Crystal record: TeSe3O8 (Pm)

TeSe3O8 was derived from SeO2 (Pmc21) by replacing 25% of the Se by Te in an ordered pattern.

Our DFT code relaxed the cell in r2SCAN+D3(BJ), with our DFT code's soft PAW datasets, plane waves to 500 eV, Gaussian smearing of 0.02 eV. A copy was also relaxed with the hybrid HSE06+D3(BJ) (our DFT code) and rVV10 (our DFT code).

Computing times, on virtual CPUs of a shared AMD EPYC server
Method | k-points | One run
r2SCAN+D3(BJ) (our DFT code) | 5×5×3 | 73 s on 1 CPU
rVV10 (our DFT code) | 5×5×3 | 51 s on 1 CPU
SCAN+rVV10 (VASP) | 5×5×3 | not given
DD-r2SCANH (our DFT code) | 3×3×2 | 80 s on 1 CPU
HSE06+D3(BJ) (our DFT code) | 4×4×2 | 83 s on 1 CPU
One run is the wall time to compute the 12-atom cell from scratch, at fixed geometry with those k-points, plus any analysis of its bands, orbitals and charges, which differs between methods. One run of DD-r2SCANH (our DFT code) leaves out the run for its permittivity. Semilocal runs correct the energies, forces and stresses of HSE06+D3(BJ) (our DFT code) for a coarse k-mesh, and a single run's time leaves them out.

Spin-orbit coupling is left out of the properties listed below, though the crystal holds Te. HSE06+D3(BJ) (our DFT code): In tests on layered crystals, this functional made a layer's own lattice about 1% too small, and put the layers about 3% too close. The HSE06+D3(BJ) k-mesh is coarse, which can put its gap about 0.05 eV off.

The crystal is monoclinic, Pm (No. 6), with a = 4.510 Å, b = 5.135 Å, c = 7.463 Å, β = 90.5°. Its sites are O 1a (0.737, 0, 0.284), 1a (0.254, 0, 0.805), 1b (0.627, 1/2, 0.578), 1b (0.390, 1/2, 0.084), 2c (0.847, 0.253, 0.961), 2c (0.164, 0.253, 0.475); Te 1a (0.843, 0, 0.519); Se 1a (0.114, 0, 0.007), 1b (0.744, 1/2, 0.123), 1b (0.270, 1/2, 0.626).

At 0 K, r2SCAN+D3(BJ) finds no imaginary vibration at the zone centre, though rVV10 finds a vibration that is very soft or unstable.

Band gap (eV): r2SCAN+D3(BJ) gives 3.92, HSE06+D3(BJ) gives 4.85, rVV10 gives 3.26
Formation energy (eV/atom): r2SCAN+D3(BJ) gives −0.809, HSE06+D3(BJ) gives −0.726, rVV10 gives −0.845
Volume per atom (Å³): r2SCAN+D3(BJ) gives 14.40, HSE06+D3(BJ) gives 14.22, rVV10 gives 14.90
Harmonic-mean hole mass (m_e): r2SCAN+D3(BJ) gives 1.83, HSE06+D3(BJ) gives 1.43, rVV10 gives 2.28

In r2SCAN+D3(BJ) the gap is nearly direct; the valence edge is mainly O p; the conduction edge is mainly Te p and O p.